Orthorhombic In4Al3Sb4As3 from first principles

This crystal was built from Ga4Al3P4As3 (Imm2; itself made from GaP by substitution) by replacing P by Sb, then replacing Ga by In.

How was it computed?
We optimised the atoms and lattice with plane-wave r2SCAN in our DFT code, keeping the symmetry. We then ran the hybrid HSE06 (our DFT code) on the result. For comparison we relaxed it with PBEsol (our DFT code).

Computing times, on virtual CPUs of a shared AMD EPYC server
Method | k-points | One run
r2SCAN (our DFT code) | 5×5×5 | 2.7 min on 2 CPUs
r2SCAN (VASP) | 5×5×5 | not given
PBEsol (our DFT code) | 5×5×5 | 2.5 min on 1 CPU
r2SCAN+SOC (our DFT code) | 5×5×5 | 2.6 min on 4 CPUs
TASK (VASP) | 5×5×5 | not given
HSE12 (our DFT code) | 3×3×3 | 2.5 min on 2 CPUs
HSE06 (our DFT code) | 5×5×5 | 2.4 min on 12 CPUs
One run is the wall time to compute the 14-atom cell from scratch, at fixed geometry with those k-points, plus any analysis of its bands, orbitals and charges, which differs between methods.

Spin-orbit coupling is left out of the properties listed below, though the crystal holds Sb.

What does the calculation predict?
Band gap (eV): r2SCAN gives 0.57, HSE06 gives 0.80, PBEsol gives 0.17
Formation energy (eV/atom): r2SCAN gives −0.307, PBEsol gives −0.135
Volume per atom (Å³): r2SCAN gives 29.76, PBEsol gives 29.42
Harmonic-mean electron mass (m_e): r2SCAN gives 0.055, HSE06 gives 0.062

In r2SCAN the gap is direct; the valence edge is mainly Sb p and As p. The hybrid HSE12 in our DFT code disagrees on the band gap, giving 1.08 eV. TASK in the program VASP disagrees on the band gap, giving 1.06 eV.

What is known of its stability?
At 0 K, the machine-learned potential PET-OMat-S finds no imaginary vibration in a supercell of 56 atoms.

Where are the atoms?
data_In4Al3Sb4As3
_symmetry_space_group_name_H-M 'Imm2'
_symmetry_Int_Tables_number 44
_cell_length_a 4.383
_cell_length_b 4.396
_cell_length_c 43.244
_cell_angle_alpha 90
_cell_angle_beta 90
_cell_angle_gamma 90
loop_
_atom_site_label
_atom_site_fract_x
_atom_site_fract_y
_atom_site_fract_z
Al1 0 0 0.5735
Al2 0 0 0.1445
Al3 0 0 0.7152
Sb1 0 0.5 0.1091
Sb2 0.5 0 0.18
Sb3 0.5 0 0.3197
Sb4 0.5 0 0.0386
In1 0 0 0.9984
In2 0 0 0.2799
In3 0 0 0.8595
In4 0 0 0.4289
As1 0 0.5 0.2447
As2 0 0.5 0.3943
As3 0.5 0 0.4637